Relaxed structures from a DFT study of interstitial B in MoSi2 (P6222)

They can include metastable forms and reference structures, such as a clean host or a free molecule. Learned potentials proposed many of the starting structures, and made any amorphous part.

A periodic cell (BMo24Si48, charge +3), relaxed in r2SCAN:
73
Lattice="0 -7.9397 -6.5772 0 -7.9397 6.5772 -9.1679 0 -6.5772" pbc="T T T"
Si -7.831 -8.555 -10.794
Mo -8.048 -9.899 -8.775
Si -5.702 -8.544 -8.778
Mo -5.74 -5.913 -8.793
Si -8.001 -4.59 -8.803
Si -8.053 -7.216 -8.748
Si -9.05 -14.339 -6.817
Si -6.853 -13.146 -6.601
Mo -4.597 -11.871 -6.593
Si -6.874 -10.568 -6.6
Si -4.6 -9.206 -6.608
Mo -6.883 -7.901 -6.598
Mo -2.275 -7.926 -6.599
Si -4.586 -6.61 -6.606
Si -6.888 -5.228 -6.602
Si -6.881 -2.631 -6.611
B -0.018 -7.898 -5.516
Si -5.691 -15.167 -4.416
Mo -8.028 -13.896 -4.422
Si -5.756 -12.522 -4.395
Si -8.009 -11.236 -4.417
Si -3.438 -11.22 -4.399
Mo -5.742 -9.891 -4.418
Mo -1.17 -9.846 -4.419
Si -8.049 -8.563 -4.432
Si -3.505 -8.577 -4.413
Si -5.73 -7.25 -4.414
Mo -8.043 -5.911 -4.421
Mo -3.44 -5.928 -4.412
Si -5.777 -4.576 -4.411
Si -1.167 -4.594 -4.415
Si -8.026 -3.269 -4.414
Si -3.417 -3.286 -4.413
Mo -5.756 -1.936 -4.412
Si -1.366 -7.246 -4.216
Si -8.029 -7.271 -2.281
Si -3.474 -15.19 -2.216
Mo -1.176 -13.857 -2.25
Si -3.439 -12.524 -2.212
Si -5.757 -11.22 -2.211
Si -1.199 -11.215 -2.228
Mo -8.021 -9.888 -2.248
Mo -3.462 -9.892 -2.215
Si -5.724 -8.554 -2.215
Si -1.146 -8.587 -2.17
Si -3.499 -7.261 -2.202
Mo -5.741 -5.913 -2.23
Mo -1.149 -5.904 -2.196
Si -8.002 -4.571 -2.239
Si -3.44 -4.581 -2.212
Si -5.758 -3.284 -2.213
Si -1.197 -3.293 -2.241
Mo -3.461 -1.953 -2.229
Si -0.129 -1.461 -0.231
Si -2.313 -13.175 -0.036
Mo -4.594 -11.873 -0.004
Mo -0.013 -11.882 -0.024
Si -2.303 -10.577 -0.026
Si -4.604 -9.193 -0.027
Si -0.018 -9.193 -0.014
Mo -6.919 -7.878 -0.024
Mo -2.31 -7.9 -0.022
Si -4.592 -6.598 -0.032
Si -0.007 -6.612 -0.012
Si -2.32 -5.234 -0.022
Mo -0.01 -3.917 -0.023
Si -2.337 -2.653 -0.026
Si -1.148 -7.242 2.147
Mo -1.153 -9.89 2.157
Si -3.465 -8.553 2.166
Mo -3.456 -5.911 2.159
Si -1.187 -4.567 2.161
Si -1.17 -8.537 4.304

A periodic cell (BMo24Si48, charge +1), relaxed in r2SCAN:
73
Lattice="0 -7.9397 -6.5772 0 -7.9397 6.5772 -9.1679 0 -6.5772" pbc="T T T"
B -9.152 -7.734 -12.127
Si -7.899 -8.566 -10.842
Mo -8.026 -9.881 -8.771
Si -5.708 -8.544 -8.778
Si -8.055 -7.219 -8.781
Mo -5.74 -5.915 -8.779
Si -8.012 -4.598 -8.806
Si -9.005 -14.286 -6.854
Si -6.831 -13.14 -6.611
Mo -4.595 -11.878 -6.597
Si -6.864 -10.567 -6.6
Si -4.59 -9.192 -6.603
Mo -6.883 -7.9 -6.597
Mo -2.292 -7.911 -6.584
Si -4.584 -6.615 -6.602
Si -6.895 -5.236 -6.606
Si -6.884 -2.641 -6.611
Si -5.705 -15.173 -4.404
Mo -8.015 -13.856 -4.436
Si -5.765 -12.52 -4.395
Si -8.01 -11.237 -4.413
Si -3.428 -11.228 -4.399
Mo -5.742 -9.887 -4.419
Mo -1.185 -9.941 -4.423
Si -8.054 -8.562 -4.43
Si -3.495 -8.592 -4.41
Si -5.724 -7.257 -4.411
Mo -8.044 -5.911 -4.422
Mo -3.444 -5.928 -4.409
Si -5.786 -4.57 -4.413
Si -1.158 -4.597 -4.414
Si -8.048 -3.27 -4.414
Si -3.416 -3.292 -4.409
Mo -5.764 -1.926 -4.415
Si -1.363 -7.284 -4.229
Mo -1.168 -13.854 -2.257
Si -8.037 -7.279 -2.277
Si -3.465 -15.191 -2.209
Si -3.438 -12.526 -2.207
Si -5.765 -11.221 -2.212
Si -1.2 -11.221 -2.228
Mo -8.042 -9.888 -2.24
Mo -3.479 -9.893 -2.192
Si -5.731 -8.56 -2.211
Si -1.137 -8.596 -2.191
Si -3.5 -7.268 -2.204
Mo -5.732 -5.907 -2.239
Mo -1.168 -5.921 -2.189
Si -7.983 -4.558 -2.247
Si -3.436 -4.588 -2.214
Si -5.753 -3.276 -2.219
Si -1.202 -3.3 -2.233
Mo -3.459 -1.956 -2.225
Si -0.104 -1.436 -0.156
Si -2.312 -13.18 -0.029
Mo -4.597 -11.877 0.005
Mo -0.007 -11.854 -0.045
Si -2.304 -10.579 -0.026
Si -4.613 -9.194 -0.021
Si -0.017 -9.185 -0.021
Mo -6.905 -7.886 -0.031
Mo -2.306 -7.905 -0.017
Si -4.595 -6.607 -0.028
Si -0.009 -6.62 -0.021
Si -2.326 -5.243 -0.015
Mo -0.022 -3.938 -0.03
Si -2.333 -2.659 -0.026
Mo -1.154 -9.893 2.161
Si -3.472 -8.553 2.17
Si -1.142 -7.257 2.153
Mo -3.47 -5.923 2.165
Si -1.188 -4.579 2.163
Si -1.145 -8.538 4.34

A periodic cell (BMo24Si48, charge -1), relaxed in r2SCAN:
73
Lattice="0 -7.9397 -6.5772 0 -7.9397 6.5772 -9.1679 0 -6.5772" pbc="T T T"
Si -8.031 -8.602 -10.962
Mo -8.023 -9.947 -8.77
Si -5.71 -8.608 -8.754
Si -8.044 -7.3 -8.77
Mo -5.737 -5.95 -8.772
Si -7.996 -4.571 -8.762
Mo -9.149 -11.928 -6.554
Si -6.856 -10.613 -6.577
Mo -6.876 -7.955 -6.594
Si -4.589 -6.648 -6.565
Si -6.878 -5.232 -6.618
Si -6.858 -2.645 -6.554
Si -6.854 -13.222 -6.544
Mo -4.556 -11.872 -6.522
Si -4.602 -9.25 -6.549
Mo -2.369 -7.96 -6.522
Mo -8.096 -5.959 -4.592
Si -5.708 -15.239 -4.366
Mo -8.026 -13.884 -4.357
Si -5.735 -12.547 -4.369
Si -3.412 -11.254 -4.36
Si -7.983 -11.239 -4.374
Mo -5.724 -9.92 -4.371
Si -8.052 -8.588 -4.446
Si -5.724 -7.244 -4.369
Mo -3.449 -5.944 -4.367
Si -5.754 -4.644 -4.359
Si -1.165 -4.611 -4.357
Si -7.998 -3.346 -4.38
Si -3.438 -3.33 -4.367
Mo -5.71 -1.992 -4.364
Mo -1.13 -9.94 -4.346
Si -3.478 -8.589 -4.349
Si -1.146 -7.317 -4.349
Si -7.584 -7.167 -2.559
Si -3.494 -15.23 -2.163
Si -3.396 -12.575 -2.178
Si -1.152 -11.294 -2.182
Si -5.753 -11.246 -2.185
Mo -7.981 -9.858 -2.212
Mo -3.417 -9.949 -2.172
Si -5.612 -8.595 -2.161
Si -1.11 -8.616 -2.173
Si -3.413 -7.296 -2.158
Mo -1.141 -5.959 -2.177
Si -7.958 -4.671 -2.202
Si -3.38 -4.61 -2.16
Si -5.744 -3.349 -2.169
Si -1.177 -3.291 -2.185
Mo -3.448 -1.984 -2.178
Mo -1.123 -13.949 -2.15
Mo -5.574 -5.979 -2.038
B -8.802 -7.781 -1.281
Si -2.326 -13.225 0.018
Mo -4.577 -11.912 -0.002
Si -2.272 -10.629 0.014
Si -4.569 -9.253 0.028
Si -0.005 -9.257 -0.014
Mo -6.827 -7.968 0.038
Mo -2.272 -7.97 0.024
Si -0.019 -6.677 -0.05
Si -2.284 -5.247 0.015
Mo -0.004 -3.875 -0.028
Si -2.294 -2.643 0.026
Si -4.523 -6.671 0.057
Si -0.031 -1.326 0.062
Si -0.1 -14.465 0.16
Mo -1.134 -9.933 2.189
Si -3.446 -8.594 2.207
Si -1.109 -7.295 2.188
Mo -3.414 -5.954 2.217
Si -1.154 -4.636 2.189
Si -1.257 -8.604 4.339

A periodic cell (BMo24Si48, atomic moments summing to 0.8 μB), relaxed in r2SCAN:
73
Lattice="0 -7.9397 -6.5772 0 -7.9397 6.5772 -9.1679 0 -6.5772" pbc="T T T"
B -9.154 -7.769 -12.142
Si -7.903 -8.564 -10.84
Mo -8.027 -9.881 -8.769
Si -5.704 -8.544 -8.78
Si -8.06 -7.22 -8.779
Mo -5.733 -5.913 -8.776
Si -8.005 -4.594 -8.802
Si -9.016 -14.286 -6.835
Si -6.833 -13.142 -6.606
Mo -4.593 -11.875 -6.603
Si -6.863 -10.562 -6.603
Si -4.583 -9.199 -6.605
Mo -6.889 -7.898 -6.602
Mo -2.281 -7.925 -6.583
Si -4.577 -6.617 -6.602
Si -6.895 -5.231 -6.61
Si -6.888 -2.639 -6.612
Si -5.709 -15.169 -4.403
Mo -8.015 -13.852 -4.407
Si -5.769 -12.522 -4.393
Si -8.004 -11.238 -4.415
Si -3.426 -11.23 -4.396
Mo -1.204 -9.956 -4.393
Mo -5.74 -9.893 -4.413
Si -8.052 -8.561 -4.428
Si -3.494 -8.589 -4.406
Si -5.721 -7.259 -4.416
Mo -8.044 -5.912 -4.423
Mo -3.442 -5.928 -4.413
Si -5.788 -4.569 -4.415
Si -1.159 -4.598 -4.412
Si -8.051 -3.269 -4.414
Si -3.413 -3.298 -4.412
Mo -5.772 -1.924 -4.42
Si -1.348 -7.275 -4.233
Mo -1.16 -13.858 -2.257
Si -8.04 -7.276 -2.271
Si -3.463 -15.195 -2.206
Si -3.442 -12.53 -2.205
Si -5.764 -11.216 -2.21
Si -1.205 -11.22 -2.222
Mo -8.04 -9.89 -2.239
Mo -3.481 -9.892 -2.188
Si -5.729 -8.558 -2.215
Si -1.137 -8.595 -2.193
Si -3.497 -7.261 -2.206
Mo -5.733 -5.905 -2.248
Mo -1.17 -5.921 -2.192
Si -7.986 -4.562 -2.246
Si -3.438 -4.585 -2.216
Si -5.755 -3.275 -2.221
Si -1.206 -3.301 -2.235
Mo -3.46 -1.958 -2.242
Si -0.125 -1.442 -0.161
Si -2.299 -13.176 -0.033
Mo -4.595 -11.877 0.007
Mo -0.016 -11.856 -0.042
Si -2.305 -10.579 -0.025
Si -4.615 -9.184 -0.027
Si -0.015 -9.177 -0.022
Mo -6.888 -7.864 -0.033
Mo -2.306 -7.905 -0.021
Si -4.602 -6.61 -0.029
Si -0.008 -6.623 -0.023
Si -2.33 -5.242 -0.018
Mo -0.008 -3.935 -0.033
Si -2.335 -2.655 -0.024
Mo -1.149 -9.891 2.156
Si -3.473 -8.547 2.164
Si -1.143 -7.257 2.152
Mo -3.471 -5.926 2.166
Si -1.188 -4.575 2.16
Si -1.145 -8.54 4.337

A periodic cell (BMo24Si48, charge +2, atomic moments summing to 0.8 μB), relaxed in r2SCAN:
73
Lattice="0 -7.9397 -6.5772 0 -7.9397 6.5772 -9.1679 0 -6.5772" pbc="T T T"
Si -7.838 -8.551 -10.801
Mo -8.042 -9.895 -8.767
Si -5.699 -8.542 -8.778
Si -8.057 -7.214 -8.759
Mo -5.737 -5.914 -8.783
Si -8.005 -4.594 -8.807
Si -9.063 -14.343 -6.803
Si -6.852 -13.15 -6.606
Mo -4.594 -11.872 -6.594
Si -6.868 -10.57 -6.598
Si -4.595 -9.199 -6.606
Mo -6.883 -7.903 -6.599
Mo -2.281 -7.914 -6.599
Si -4.583 -6.613 -6.603
Si -6.889 -5.229 -6.603
Si -6.881 -2.631 -6.612
B -0.016 -7.898 -5.515
Si -5.694 -15.165 -4.413
Mo -8.029 -13.875 -4.433
Si -5.763 -12.522 -4.397
Si -8.008 -11.238 -4.418
Si -3.432 -11.219 -4.4
Mo -5.74 -9.887 -4.419
Mo -1.17 -9.865 -4.431
Si -8.052 -8.558 -4.43
Si -3.502 -8.577 -4.411
Si -5.73 -7.252 -4.413
Mo -8.045 -5.909 -4.421
Mo -3.445 -5.929 -4.409
Si -5.781 -4.572 -4.41
Si -1.164 -4.596 -4.414
Si -8.031 -3.267 -4.415
Si -3.415 -3.29 -4.412
Mo -5.754 -1.933 -4.411
Si -1.359 -7.249 -4.223
Mo -1.17 -13.855 -2.253
Mo -8.029 -9.891 -2.254
Si -8.039 -7.271 -2.269
Si -3.471 -15.189 -2.215
Si -3.438 -12.523 -2.212
Si -5.759 -11.22 -2.213
Si -1.195 -11.211 -2.231
Mo -3.463 -9.892 -2.206
Si -5.729 -8.556 -2.214
Si -1.142 -8.588 -2.181
Si -3.501 -7.263 -2.202
Mo -5.74 -5.91 -2.232
Mo -1.158 -5.911 -2.188
Si -7.997 -4.568 -2.24
Si -3.44 -4.584 -2.213
Si -5.757 -3.281 -2.214
Si -1.202 -3.297 -2.241
Mo -3.461 -1.955 -2.23
Si -0.123 -1.458 -0.222
Si -2.311 -13.174 -0.035
Mo -4.594 -11.873 0
Mo -0.009 -11.876 -0.031
Si -2.302 -10.576 -0.026
Si -4.607 -9.191 -0.025
Si -0.018 -9.189 -0.016
Mo -6.907 -7.89 -0.021
Mo -2.307 -7.9 -0.021
Si -4.595 -6.605 -0.03
Si -0.006 -6.616 -0.014
Si -2.324 -5.234 -0.019
Mo -0.014 -3.925 -0.03
Si -2.336 -2.653 -0.03
Si -1.144 -7.246 2.148
Mo -1.153 -9.891 2.157
Si -3.466 -8.55 2.166
Mo -3.459 -5.914 2.16
Si -1.188 -4.564 2.16
Si -1.16 -8.536 4.312

A periodic cell (BMo24Si48, charge +1), relaxed in r2SCAN:
73
Lattice="0 -7.9397 -6.5772 0 -7.9397 6.5772 -9.1679 0 -6.5772" pbc="T T T"
Si -8.022 -8.592 -10.958
Mo -8.018 -9.931 -8.753
Si -5.713 -8.594 -8.757
Si -8.04 -7.291 -8.762
Mo -5.733 -5.952 -8.765
Si -7.991 -4.599 -8.752
Si -6.868 -13.233 -6.579
Mo -9.15 -11.917 -6.553
Si -6.857 -10.627 -6.573
Si -4.597 -9.244 -6.562
Mo -6.867 -7.941 -6.564
Si -9.148 -6.654 -6.584
Si -4.569 -6.638 -6.576
Si -6.865 -5.248 -6.588
Mo -9.161 -3.925 -6.571
Si -6.854 -2.655 -6.561
Mo -2.369 -7.966 -6.526
Si -5.716 -15.231 -4.379
Mo -8.018 -13.887 -4.36
Si -5.733 -12.568 -4.383
Si -7.983 -11.26 -4.365
Si -3.417 -11.268 -4.372
Mo -5.706 -9.944 -4.384
Si -8.034 -8.64 -4.448
Si -3.453 -8.606 -4.359
Si -5.655 -7.3 -4.419
Mo -8.003 -5.913 -4.446
Mo -3.43 -5.939 -4.37
Si -5.723 -4.593 -4.392
Si -1.163 -4.608 -4.357
Si -7.995 -3.313 -4.362
Si -3.422 -3.312 -4.374
Mo -5.714 -1.973 -4.372
Mo -1.131 -9.943 -4.338
Si -1.146 -7.313 -4.341
Si -7.63 -7.288 -2.498
Si -3.489 -15.223 -2.168
Si -3.398 -12.574 -2.182
Si -5.747 -11.265 -2.192
Si -1.162 -11.283 -2.171
Mo -7.992 -9.876 -2.2
Mo -3.42 -9.933 -2.176
Si -5.616 -8.633 -2.179
Si -1.112 -8.599 -2.166
Si -3.426 -7.279 -2.177
Mo -1.129 -5.952 -2.176
Mo -5.673 -5.933 -2.215
Si -7.988 -4.644 -2.186
Si -3.38 -4.607 -2.18
Si -5.755 -3.32 -2.185
Si -1.167 -3.304 -2.176
Mo -3.444 -1.982 -2.182
Mo -1.136 -13.939 -2.145
B -8.864 -7.807 -1.219
Si -2.326 -13.211 0.014
Mo -4.572 -11.901 0.002
Si -2.271 -10.614 0.018
Si -4.57 -9.236 0.021
Si -0.006 -9.238 -0.012
Mo -6.855 -7.954 0.004
Mo -2.273 -7.94 0.025
Si -4.559 -6.653 0.012
Si -2.287 -5.264 0.014
Mo -4.566 -3.981 0.008
Si -2.297 -2.656 0.025
Si -0.045 -1.373 0.092
Si -0.115 -14.445 0.18
Mo -1.127 -9.915 2.198
Si -3.453 -8.58 2.2
Si -1.108 -7.273 2.202
Mo -3.426 -5.954 2.205
Si -1.146 -4.636 2.22
Si -1.274 -8.607 4.337

A periodic cell (BMo24Si48, atomic moments summing to 0.8 μB), relaxed in r2SCAN:
73
Lattice="0 -7.9397 -6.5772 0 -7.9397 6.5772 -9.1679 0 -6.5772" pbc="T T T"
Si -8.04 -8.614 -10.97
Si -8.391 -4.675 -9.092
Mo -8.016 -9.946 -8.783
Si -5.707 -8.595 -8.778
Si -8.05 -7.292 -8.796
Mo -5.715 -5.947 -8.754
B -7.147 -4.112 -7.827
Si -9.162 -14.634 -6.62
Si -6.873 -13.222 -6.62
Mo -9.16 -11.933 -6.597
Si -6.859 -10.642 -6.616
Si -4.587 -9.262 -6.591
Mo -6.88 -7.951 -6.582
Mo -2.284 -7.978 -6.601
Si -4.532 -6.66 -6.592
Si -6.84 -2.633 -6.51
Si -6.742 -5.433 -6.43
Mo -8.003 -13.943 -4.505
Si -7.994 -11.258 -4.469
Si -5.715 -15.243 -4.395
Si -5.756 -12.598 -4.409
Si -3.414 -11.298 -4.404
Mo -5.736 -9.959 -4.425
Mo -1.157 -9.959 -4.398
Si -8.05 -8.62 -4.4
Si -3.439 -8.62 -4.395
Si -5.697 -7.332 -4.388
Si -1.134 -7.338 -4.409
Mo -8.014 -5.985 -4.394
Mo -3.429 -6.001 -4.392
Si -5.716 -4.626 -4.374
Si -1.19 -4.643 -4.43
Si -8.013 -3.344 -4.406
Si -3.404 -3.336 -4.385
Mo -5.739 -1.992 -4.371
Si -5.573 -11.278 -2.286
Si -3.468 -15.247 -2.206
Mo -1.132 -13.929 -2.213
Si -3.375 -12.599 -2.186
Si -1.155 -11.283 -2.204
Mo -8.053 -9.996 -2.235
Mo -3.421 -9.964 -2.2
Si -5.702 -8.645 -2.208
Si -1.111 -8.609 -2.205
Si -8.045 -7.348 -2.207
Si -3.486 -7.336 -2.201
Mo -5.736 -5.991 -2.202
Mo -1.209 -5.982 -2.203
Si -3.441 -4.656 -2.2
Si -7.993 -4.649 -2.21
Si -5.757 -3.339 -2.197
Si -1.246 -3.316 -2.209
Mo -3.448 -2.005 -2.2
Si -2.287 -13.237 -0.02
Mo -4.481 -11.921 0.034
Si -2.263 -10.635 -0.01
Si -4.566 -9.295 -0.003
Si -0.005 -9.255 -0.025
Mo -6.866 -8.034 -0.029
Mo -2.295 -7.967 -0.005
Si -4.576 -6.683 -0.015
Si 0.001 -6.649 -0.022
Si -2.31 -5.288 -0.008
Mo -4.588 -4 -0.005
Mo -0.021 -3.975 -0.01
Si -2.292 -2.705 -0.006
Si -0.01 -1.348 -0.011
Mo -1.158 -9.928 2.166
Si -3.449 -8.614 2.182
Si -1.131 -7.314 2.171
Mo -3.442 -5.99 2.182
Si -1.156 -4.643 2.176
Si -1.115 -8.617 4.362

A periodic cell (BMo24Si48, charge -1), relaxed in r2SCAN:
73
Lattice="0 -7.9397 -6.5772 0 -7.9397 6.5772 -9.1679 0 -6.5772" pbc="T T T"
Si -8.074 -8.584 -10.926
Mo -8.028 -9.94 -8.754
Mo -5.761 -5.977 -8.771
Si -5.716 -8.632 -8.742
Si -8.023 -7.306 -8.727
Si -8.002 -4.624 -8.728
Si -4.644 -6.717 -6.668
Si -6.903 -13.221 -6.569
Si -6.873 -10.635 -6.575
Si -4.588 -9.277 -6.556
Mo -6.87 -7.987 -6.551
Mo -2.308 -7.966 -6.608
Si -6.891 -5.264 -6.562
Si -6.89 -2.674 -6.557
Si -9.11 -6.692 -6.476
Mo -9.159 -3.917 -6.482
Mo -3.536 -5.92 -4.69
Mo -8.065 -13.901 -4.392
Si -5.768 -12.567 -4.371
Si -8.032 -11.28 -4.371
Si -3.437 -11.252 -4.377
Mo -5.758 -9.966 -4.387
Si -8.036 -8.616 -4.37
Si -3.466 -8.536 -4.353
Si -5.699 -7.316 -4.391
Si -1.168 -7.229 -4.397
Mo -8.012 -5.963 -4.354
Si -5.772 -4.617 -4.417
Si -1.175 -4.643 -4.377
Si -8.011 -3.305 -4.35
Si -3.427 -3.347 -4.385
Mo -5.748 -1.995 -4.358
Si -5.743 -15.263 -4.344
Mo -1.185 -9.873 -4.339
B -2.61 -6.609 -3.025
Si -3.471 -15.262 -2.198
Mo -1.156 -13.902 -2.194
Si -3.44 -12.56 -2.191
Si -5.788 -11.264 -2.188
Si -1.191 -11.25 -2.184
Mo -3.466 -9.957 -2.18
Mo -8.042 -9.941 -2.178
Si -5.792 -8.642 -2.209
Si -8.066 -7.309 -2.176
Mo -5.726 -5.981 -2.19
Si -3.381 -4.733 -2.217
Si -8 -4.63 -2.185
Si -5.75 -3.351 -2.188
Si -1.168 -3.35 -2.162
Mo -3.454 -2.029 -2.196
Si -1.151 -8.546 -2.136
Mo -0.957 -5.935 -1.973
Si -3.697 -7.536 -1.832
Si -2.3 -13.157 -0.073
Si -0.013 -14.583 -0.01
Mo -4.616 -11.857 -0.032
Mo -0.004 -11.917 -0.013
Si -2.285 -10.608 0.03
Si -4.624 -9.28 0.031
Si -0.007 -9.273 0.017
Mo -6.89 -7.952 0.032
Mo -4.58 -4.002 0.015
Si -2.288 -2.67 0.014
Si -0.027 -1.313 0.036
Mo -2.267 -7.986 0.121
Si -4.636 -6.602 0.115
Si -2.29 -5.276 0.06
Mo -1.131 -9.946 2.222
Si -3.482 -8.619 2.223
Si -1.119 -7.303 2.247
Mo -3.457 -5.958 2.226
Si -1.174 -4.605 2.224
Si -1.128 -8.623 4.41

A periodic cell (BMo54Si108, atomic moments summing to 0.8 μB), relaxed in r2SCAN:
163
Lattice="0 0 13.1544 13.7519 0 0 6.876 11.9095 0" pbc="T T T"
Mo 4.59 3.974 0.002
Mo 9.172 3.965 0.007
Si 6.879 5.254 0
Si 4.58 6.628 0.004
Si 9.167 6.635 -0.001
Mo 6.864 7.935 0
Mo 11.454 7.951 0.011
Si 18.292 9.218 0.018
Mo 13.75 11.908 0.001
Mo 18.324 11.893 0.02
B 13.778 0.138 1.051
Si 8.037 0.643 2.192
Si 3.487 0.668 2.195
Mo 1.171 1.985 2.183
Mo 5.73 1.984 2.192
Mo 10.314 1.977 2.198
Si 3.419 3.326 2.205
Si 7.991 3.326 2.193
Si 12.595 3.316 2.19
Si 5.746 4.619 2.197
Si 10.336 4.618 2.19
Si 14.931 4.614 2.194
Mo 3.435 5.949 2.199
Mo 12.607 5.948 2.186
Mo 8.012 5.958 2.189
Si 5.698 7.28 2.206
Si 10.285 7.291 2.19
Si 14.881 7.284 2.194
Si 8.02 8.588 2.204
Si 12.634 8.578 2.19
Si 17.215 8.573 2.206
Mo 5.702 9.86 2.208
Mo 10.302 9.936 2.194
Mo 14.896 9.916 2.195
Si 17.137 11.21 2.188
Si 12.592 11.257 2.191
Si 8.169 11.242 2.342
Si 12.395 0.61 2.371
Si 5.714 0.648 4.384
Si 10.27 0.632 4.401
Si 1.13 0.675 4.405
Mo 3.447 1.988 4.387
Mo 8.019 1.981 4.379
Mo 12.597 1.98 4.399
Si 5.75 3.319 4.389
Si 10.326 3.326 4.389
Si 14.917 3.317 4.377
Si 3.421 4.618 4.39
Si 8 4.617 4.386
Si 12.585 4.616 4.381
Mo 5.73 5.945 4.389
Mo 14.896 5.949 4.38
Mo 10.316 5.954 4.375
Si 8.042 7.287 4.388
Si 12.627 7.284 4.383
Si 17.204 7.281 4.392
Si 5.704 8.569 4.391
Si 10.299 8.58 4.39
Si 14.877 8.58 4.388
Mo 8.034 9.925 4.41
Mo 12.601 9.919 4.375
Mo 17.175 9.913 4.399
Si 19.5 11.215 4.415
Si 10.349 11.264 4.404
Si 14.909 11.251 4.388
Mo 2.293 0.001 6.578
Si 4.59 1.301 6.578
Si 9.162 1.303 6.583
Si 13.75 1.296 6.584
Si 2.294 2.674 6.575
Si 6.876 2.669 6.577
Si 11.45 2.671 6.583
Mo 4.587 3.971 6.582
Mo 9.168 3.971 6.576
Mo 13.752 3.97 6.574
Si 6.877 5.268 6.579
Si 11.46 5.272 6.574
Si 16.047 5.272 6.573
Si 4.581 6.635 6.579
Si 9.168 6.634 6.577
Si 13.753 6.636 6.574
Mo 6.875 7.938 6.577
Mo 11.459 7.936 6.578
Mo 16.043 7.933 6.582
Si 9.18 9.233 6.587
Si 13.751 9.24 6.576
Si 18.332 9.235 6.583
Si 6.878 10.606 6.589
Si 11.466 10.605 6.581
Si 16.039 10.606 6.582
Mo 13.749 11.908 6.578
Mo 18.335 11.906 6.582
Si 3.465 0.648 8.762
Si 8.04 0.648 8.77
Si 12.63 0.65 8.755
Mo 1.155 1.985 8.763
Mo 5.738 1.981 8.767
Mo 10.311 1.983 8.768
Si 3.423 3.326 8.762
Si 8.005 3.318 8.769
Si 12.59 3.334 8.752
Si 5.752 4.618 8.769
Si 10.331 4.622 8.766
Si 14.918 4.63 8.754
Mo 8.021 5.951 8.771
Mo 12.603 5.96 8.767
Mo 17.188 5.957 8.768
Si 5.709 7.286 8.765
Si 10.295 7.288 8.768
Si 14.877 7.294 8.767
Si 8.038 8.579 8.763
Si 12.623 8.591 8.768
Si 17.206 8.586 8.77
Mo 10.316 9.925 8.772
Mo 14.894 9.926 8.77
Mo 19.48 9.923 8.771
Si 8.001 11.252 8.751
Si 12.589 11.261 8.77
Si 17.167 11.261 8.77
Si 1.162 0.63 10.91
Mo 3.458 1.994 10.944
Mo 12.602 2.005 10.922
Si 14.947 3.346 10.927
Si 12.576 4.637 10.945
Mo 8.02 9.921 10.944
Si 19.479 11.278 10.942
Si 10.299 0.65 10.972
Si 5.717 0.651 10.958
Mo 8.026 1.983 10.963
Si 5.755 3.319 10.957
Si 10.333 3.322 10.958
Si 3.432 4.628 10.955
Si 8.008 4.615 10.961
Mo 5.737 5.955 10.962
Mo 10.314 5.957 10.96
Mo 14.901 5.962 10.954
Si 8.047 7.281 10.955
Si 12.623 7.296 10.96
Si 17.206 7.287 10.961
Si 5.693 8.578 10.95
Si 10.295 8.59 10.96
Si 14.876 8.591 10.958
Mo 12.603 9.926 10.962
Mo 17.184 9.92 10.956
Si 10.34 11.266 10.965
Si 14.917 11.26 10.959
Si 13.922 1.558 12.922
Si 6.758 10.428 13.016
Si 4.589 1.3 13.143
Si 9.166 1.292 13.15
Si 2.354 2.701 13.149
Si 11.464 2.664 13.144
Mo 13.762 3.99 13.135
Si 16.049 5.286 13.149
Si 13.75 6.661 13.149
Si 9.164 9.242 13.15
Si 11.457 10.623 13.149
Si 16.043 10.611 13.146
Mo 2.289 0.026 13.15
Si 6.879 2.665 13.152
Si 11.457 5.271 13.151
Mo 16.035 7.937 13.152
Si 13.749 9.247 13.151
